Relaxed structures: Ta2W3CN4

In Ta2W3CN4, every W atom was replaced by Ti, V or Nb. Each began in the structure of Ta2W3CN4, and the atoms and the lattice relaxed within its symmetry.

Ta2W3CN4 (P3m1), relaxed in r2SCAN (our DFT code):
{"group": "P3m1", "cell": {"a": 2.906, "c": 14.29}, "sites": [["C", "1a", 0, 0, 0.3994], ["N", "1a", 0, 0, 0.0034], ["N", "1a", 0, 0, 0.2008], ["N", "1a", 0, 0, 0.5968], ["N", "1a", 0, 0, 0.8001], ["Ta", "1b", "1/3", "2/3", 0.6985], ["Ta", "1b", "1/3", "2/3", 0.9013], ["W", "1b", "1/3", "2/3", 0.1018], ["W", "1b", "1/3", "2/3", 0.3009], ["W", "1b", "1/3", "2/3", 0.497]]}

Ta2W3CN4 (P3m1), relaxed in PBEsol (our DFT code):
{"group": "P3m1", "cell": {"a": 2.894, "c": 14.231}, "sites": [["C", "1a", 0, 0, 0.3994], ["N", "1a", 0, 0, 0.0032], ["N", "1a", 0, 0, 0.2007], ["N", "1a", 0, 0, 0.5969], ["N", "1a", 0, 0, 0.8001], ["Ta", "1b", "1/3", "2/3", 0.6986], ["Ta", "1b", "1/3", "2/3", 0.9013], ["W", "1b", "1/3", "2/3", 0.1017], ["W", "1b", "1/3", "2/3", 0.3008], ["W", "1b", "1/3", "2/3", 0.4972]]}

Ta2W3CN4 (P3m1), relaxed in AM05 (VASP):
{"group": "P3m1", "cell": {"a": 2.887, "c": 14.208}, "sites": [["C", "1a", 0, 0, 0.3993], ["N", "1a", 0, 0, 0.0035], ["N", "1a", 0, 0, 0.2008], ["N", "1a", 0, 0, 0.5967], ["N", "1a", 0, 0, 0.8001], ["Ta", "1b", "1/3", "2/3", 0.6985], ["Ta", "1b", "1/3", "2/3", 0.9015], ["W", "1b", "1/3", "2/3", 0.1019], ["W", "1b", "1/3", "2/3", 0.3007], ["W", "1b", "1/3", "2/3", 0.4971]]}

Ta2W3CN4 (P3m1), relaxed in r2SCAN+D3(BJ) (our DFT code):
{"group": "P3m1", "cell": {"a": 2.897, "c": 14.254}, "sites": [["C", "1a", 0, 0, 0.3994], ["N", "1a", 0, 0, 0.0033], ["N", "1a", 0, 0, 0.2008], ["N", "1a", 0, 0, 0.5968], ["N", "1a", 0, 0, 0.8001], ["Ta", "1b", "1/3", "2/3", 0.6986], ["Ta", "1b", "1/3", "2/3", 0.9013], ["W", "1b", "1/3", "2/3", 0.1017], ["W", "1b", "1/3", "2/3", 0.3009], ["W", "1b", "1/3", "2/3", 0.497]]}

Ta2W3CN4 (P3m1), relaxed in HSE06 (our DFT code):
{"group": "P3m1", "cell": {"a": 2.896, "c": 14.224}, "sites": [["C", "1a", 0, 0, 0.3994], ["N", "1a", 0, 0, 0.0035], ["N", "1a", 0, 0, 0.2015], ["N", "1a", 0, 0, 0.5962], ["N", "1a", 0, 0, 0.8001], ["Ta", "1b", "1/3", "2/3", 0.6984], ["Ta", "1b", "1/3", "2/3", 0.9014], ["W", "1b", "1/3", "2/3", 0.1019], ["W", "1b", "1/3", "2/3", 0.3006], ["W", "1b", "1/3", "2/3", 0.4971]]}

Ta2W3CN4 (P3m1), relaxed in LDA (SIESTA):
{"group": "P3m1", "cell": {"a": 2.88, "c": 14.157}, "sites": [["C", "1a", 0, 0, 0.3996], ["N", "1a", 0, 0, 0.0026], ["N", "1a", 0, 0, 0.2006], ["N", "1a", 0, 0, 0.5975], ["N", "1a", 0, 0, 0.8], ["Ta", "1b", "1/3", "2/3", 0.6988], ["Ta", "1b", "1/3", "2/3", 0.9011], ["W", "1b", "1/3", "2/3", 0.1014], ["W", "1b", "1/3", "2/3", 0.3008], ["W", "1b", "1/3", "2/3", 0.4976]]}

Ta2Ti3CN4 (P3m1), spin-polarized, relaxed in PBEsol (our DFT code):
{"group": "P3m1", "cell": {"a": 2.921, "c": 13.78}, "sites": [["C", "1a", 0, 0, 0.3977], ["N", "1a", 0, 0, 0.0048], ["N", "1a", 0, 0, 0.1993], ["N", "1a", 0, 0, 0.5973], ["N", "1a", 0, 0, 0.8006], ["Ta", "1b", "1/3", "2/3", 0.696], ["Ta", "1b", "1/3", "2/3", 0.9047], ["Ti", "1b", "1/3", "2/3", 0.1067], ["Ti", "1b", "1/3", "2/3", 0.2999], ["Ti", "1b", "1/3", "2/3", 0.4927]]}

Ta2Ti3CN4 (P3m1), spin-polarized, relaxed in AM05 (VASP):
{"group": "P3m1", "cell": {"a": 2.921, "c": 13.775}, "sites": [["C", "1a", 0, 0, 0.3978], ["N", "1a", 0, 0, 0.0047], ["N", "1a", 0, 0, 0.1992], ["N", "1a", 0, 0, 0.5975], ["N", "1a", 0, 0, 0.8007], ["Ta", "1b", "1/3", "2/3", 0.6961], ["Ta", "1b", "1/3", "2/3", 0.9047], ["Ti", "1b", "1/3", "2/3", 0.1066], ["Ti", "1b", "1/3", "2/3", 0.2999], ["Ti", "1b", "1/3", "2/3", 0.4929]]}

Ta2V3CN4 (P3m1), relaxed in r2SCAN (our DFT code):
{"group": "P3m1", "cell": {"a": 2.851, "c": 13.664}, "sites": [["C", "1a", 0, 0, 0.3956], ["N", "1a", 0, 0, 0.0126], ["N", "1a", 0, 0, 0.2016], ["N", "1a", 0, 0, 0.5894], ["N", "1a", 0, 0, 0.8003], ["Ta", "1b", "1/3", "2/3", 0.6932], ["Ta", "1b", "1/3", "2/3", 0.907], ["V", "1b", "1/3", "2/3", 0.1093], ["V", "1b", "1/3", "2/3", 0.3009], ["V", "1b", "1/3", "2/3", 0.4902]]}

Ta2V3CN4 (P3m1), relaxed in PBEsol (our DFT code):
{"group": "P3m1", "cell": {"a": 2.834, "c": 13.606}, "sites": [["C", "1a", 0, 0, 0.3955], ["N", "1a", 0, 0, 0.0131], ["N", "1a", 0, 0, 0.2018], ["N", "1a", 0, 0, 0.5889], ["N", "1a", 0, 0, 0.8004], ["Ta", "1b", "1/3", "2/3", 0.6931], ["Ta", "1b", "1/3", "2/3", 0.9071], ["V", "1b", "1/3", "2/3", 0.1092], ["V", "1b", "1/3", "2/3", 0.3003], ["V", "1b", "1/3", "2/3", 0.4906]]}

Ta2V3CN4 (P3m1), relaxed in AM05 (VASP):
{"group": "P3m1", "cell": {"a": 2.833, "c": 13.606}, "sites": [["C", "1a", 0, 0, 0.3956], ["N", "1a", 0, 0, 0.0127], ["N", "1a", 0, 0, 0.2018], ["N", "1a", 0, 0, 0.5892], ["N", "1a", 0, 0, 0.8004], ["Ta", "1b", "1/3", "2/3", 0.6932], ["Ta", "1b", "1/3", "2/3", 0.907], ["V", "1b", "1/3", "2/3", 0.1091], ["V", "1b", "1/3", "2/3", 0.3003], ["V", "1b", "1/3", "2/3", 0.4907]]}

Ta2V3CN4 (P3m1), relaxed in HSE06 (our DFT code):
{"group": "P3m1", "cell": {"a": 2.834, "c": 13.592}, "sites": [["C", "1a", 0, 0, 0.3954], ["N", "1a", 0, 0, 0.0136], ["N", "1a", 0, 0, 0.2017], ["N", "1a", 0, 0, 0.5884], ["N", "1a", 0, 0, 0.8003], ["Ta", "1b", "1/3", "2/3", 0.6929], ["Ta", "1b", "1/3", "2/3", 0.9072], ["V", "1b", "1/3", "2/3", 0.1096], ["V", "1b", "1/3", "2/3", 0.3012], ["V", "1b", "1/3", "2/3", 0.4896]]}

Ta2Nb3CN4 (P3m1), relaxed in r2SCAN (our DFT code) (doubtful: two programs disagree under PBEsol):
{"group": "P3m1", "cell": {"a": 2.966, "c": 14.367}, "sites": [["C", "1a", 0, 0, 0.4], ["N", "1a", 0, 0, 0.1974], ["N", "1a", 0, 0, 0.6036], ["N", "1a", 0, 0, 0.8004], ["N", "1a", 0, 0, 0.9986], ["Nb", "1b", "1/3", "2/3", 0.1002], ["Nb", "1b", "1/3", "2/3", 0.3011], ["Nb", "1b", "1/3", "2/3", 0.4987], ["Ta", "1b", "1/3", "2/3", 0.6999], ["Ta", "1b", "1/3", "2/3", 0.9002]]}

Ta2Nb3CN4 (P3m1), relaxed in PBEsol (our DFT code) (doubtful: two programs disagree under PBEsol):
{"group": "P3m1", "cell": {"a": 2.948, "c": 14.286}, "sites": [["C", "1a", 0, 0, 0.3999], ["N", "1a", 0, 0, 0.1975], ["N", "1a", 0, 0, 0.6031], ["N", "1a", 0, 0, 0.8004], ["N", "1a", 0, 0, 0.999], ["Nb", "1b", "1/3", "2/3", 0.1003], ["Nb", "1b", "1/3", "2/3", 0.3007], ["Nb", "1b", "1/3", "2/3", 0.4989], ["Ta", "1b", "1/3", "2/3", 0.6998], ["Ta", "1b", "1/3", "2/3", 0.9003]]}

Ta2Nb3CN4 (P3m1), relaxed in AM05 (VASP):
{"group": "P3m1", "cell": {"a": 2.954, "c": 14.322}, "sites": [["C", "1a", 0, 0, 0.4002], ["N", "1a", 0, 0, 0.1972], ["N", "1a", 0, 0, 0.6044], ["N", "1a", 0, 0, 0.8004], ["N", "1a", 0, 0, 0.9976], ["Nb", "1b", "1/3", "2/3", 0.0998], ["Nb", "1b", "1/3", "2/3", 0.3009], ["Nb", "1b", "1/3", "2/3", 0.4993], ["Ta", "1b", "1/3", "2/3", 0.7002], ["Ta", "1b", "1/3", "2/3", 0.8999]]}

Ta2Nb3CN4 (P3m1), relaxed in r2SCAN+D3(BJ) (our DFT code):
{"group": "P3m1", "cell": {"a": 2.955, "c": 14.324}, "sites": [["C", "1a", 0, 0, 0.4], ["N", "1a", 0, 0, 0.1975], ["N", "1a", 0, 0, 0.6034], ["N", "1a", 0, 0, 0.8004], ["N", "1a", 0, 0, 0.9987], ["Nb", "1b", "1/3", "2/3", 0.1002], ["Nb", "1b", "1/3", "2/3", 0.301], ["Nb", "1b", "1/3", "2/3", 0.4987], ["Ta", "1b", "1/3", "2/3", 0.6999], ["Ta", "1b", "1/3", "2/3", 0.9002]]}

Ta2Nb3CN4 (P3m1), relaxed in HSE06 (our DFT code):
{"group": "P3m1", "cell": {"a": 2.952, "c": 14.297}, "sites": [["C", "1a", 0, 0, 0.3998], ["N", "1a", 0, 0, 0.1978], ["N", "1a", 0, 0, 0.6025], ["N", "1a", 0, 0, 0.8004], ["N", "1a", 0, 0, 0.9995], ["Nb", "1b", "1/3", "2/3", 0.1006], ["Nb", "1b", "1/3", "2/3", 0.3011], ["Nb", "1b", "1/3", "2/3", 0.4984], ["Ta", "1b", "1/3", "2/3", 0.6996], ["Ta", "1b", "1/3", "2/3", 0.9004]]}

Ta2Nb3CN4 (P3m1), relaxed in LDA (SIESTA):
{"group": "P3m1", "cell": {"a": 2.935, "c": 14.219}, "sites": [["C", "1a", 0, 0, 0.4001], ["N", "1a", 0, 0, 0.1973], ["N", "1a", 0, 0, 0.6037], ["N", "1a", 0, 0, 0.8004], ["N", "1a", 0, 0, 0.9983], ["Nb", "1b", "1/3", "2/3", 0.0999], ["Nb", "1b", "1/3", "2/3", 0.3006], ["Nb", "1b", "1/3", "2/3", 0.4994], ["Ta", "1b", "1/3", "2/3", 0.7001], ["Ta", "1b", "1/3", "2/3", 0.9]]}

Ta2Nb3CN4 (P3m1), held on the lattice of Ta2W3CN4, relaxed in r2SCAN (our DFT code):
{"group": "P3m1", "cell": {"a": 2.906, "c": 14.29}, "sites": [["C", "1a", 0, 0, 0.4], ["N", "1a", 0, 0, 0.1977], ["N", "1a", 0, 0, 0.6031], ["N", "1a", 0, 0, 0.8004], ["N", "1a", 0, 0, 0.9988], ["Nb", "1b", "1/3", "2/3", 0.1002], ["Nb", "1b", "1/3", "2/3", 0.3009], ["Nb", "1b", "1/3", "2/3", 0.4988], ["Ta", "1b", "1/3", "2/3", 0.6999], ["Ta", "1b", "1/3", "2/3", 0.9002]]}

Ta2Nb3CN4 (P3m1), held on the lattice of Ta2W3CN4, relaxed in PBEsol (our DFT code):
{"group": "P3m1", "cell": {"a": 2.894, "c": 14.231}, "sites": [["C", "1a", 0, 0, 0.3999], ["N", "1a", 0, 0, 0.1977], ["N", "1a", 0, 0, 0.6027], ["N", "1a", 0, 0, 0.8004], ["N", "1a", 0, 0, 0.9992], ["Nb", "1b", "1/3", "2/3", 0.1003], ["Nb", "1b", "1/3", "2/3", 0.3006], ["Nb", "1b", "1/3", "2/3", 0.499], ["Ta", "1b", "1/3", "2/3", 0.6998], ["Ta", "1b", "1/3", "2/3", 0.9003]]}

Ta2Nb3CN4 (P3m1), held on the lattice of Ta2W3CN4, relaxed in AM05 (VASP):
{"group": "P3m1", "cell": {"a": 2.887, "c": 14.209}, "sites": [["C", "1a", 0, 0, 0.4002], ["N", "1a", 0, 0, 0.1975], ["N", "1a", 0, 0, 0.604], ["N", "1a", 0, 0, 0.8003], ["N", "1a", 0, 0, 0.9979], ["Nb", "1b", "1/3", "2/3", 0.0998], ["Nb", "1b", "1/3", "2/3", 0.3007], ["Nb", "1b", "1/3", "2/3", 0.4995], ["Ta", "1b", "1/3", "2/3", 0.7002], ["Ta", "1b", "1/3", "2/3", 0.8998]]}

Ta2Nb3CN4 (P3m1), held on the lattice of Ta2W3CN4, relaxed in HSE06 (our DFT code):
{"group": "P3m1", "cell": {"a": 2.896, "c": 14.224}, "sites": [["C", "1a", 0, 0, 0.3998], ["N", "1a", 0, 0, 0.1982], ["N", "1a", 0, 0, 0.6021], ["N", "1a", 0, 0, 0.8003], ["N", "1a", 0, 0, 0.9997], ["Nb", "1b", "1/3", "2/3", 0.1006], ["Nb", "1b", "1/3", "2/3", 0.3009], ["Nb", "1b", "1/3", "2/3", 0.4985], ["Ta", "1b", "1/3", "2/3", 0.6996], ["Ta", "1b", "1/3", "2/3", 0.9004]]}
